Relaxed structures: MnFe2Si

Films of MnFe2Si with (110) faces were cut to different thicknesses. Each has the bulk's composition, and bare surfaces. The in-plane lattice was held at the bulk's, and all atoms relaxed.

MnFe2Si (Fm-3m), spin-polarized, relaxed in LDA (GPAW):
{"group": "Fm-3m", "cell": {"a": 5.478}, "sites": [["Fe", "8c", 0.25, 0.25, 0.25], ["Mn", "4a", 0, 0, 0], ["Si", "4b", 0, 0, 0.5]]}

The (110) surface of MnFe2Si (Fm-3m), 5.8 Å film, spin-polarized, relaxed in LDA (GPAW):
12
Lattice="3.8734 0 0 0 5.4778 0 0 0 16.873" pbc="T T F"
Si 1.937 0 6.454
Mn 1.937 2.739 6.479
Fe 0 1.359 6.606
Fe 0 4.119 6.606
Mn 0 0 8.436
Fe 1.937 1.404 8.436
Si 0 2.739 8.436
Fe 1.937 4.074 8.436
Fe 0 1.359 10.267
Fe 0 4.119 10.267
Si 1.937 0 10.419
Mn 1.937 2.739 10.394

The (110) surface of MnFe2Si (Fm-3m), 7.7 Å film, spin-polarized, relaxed in LDA (GPAW):
16
Lattice="3.8734 0 0 0 5.4778 0 0 0 18.8095" pbc="T T F"
Si 1.937 0 6.439
Mn 1.937 2.739 6.465
Fe 0 1.368 6.614
Fe 0 4.11 6.614
Mn 0 0 8.407
Fe 1.937 1.388 8.436
Fe 1.937 4.09 8.436
Si 0 2.739 8.468
Si 1.937 0 10.341
Fe 0 1.351 10.374
Mn 1.937 2.739 10.402
Fe 0 4.127 10.374
Fe 1.937 1.371 12.196
Fe 1.937 4.107 12.196
Mn 0 0 12.345
Si 0 2.739 12.37
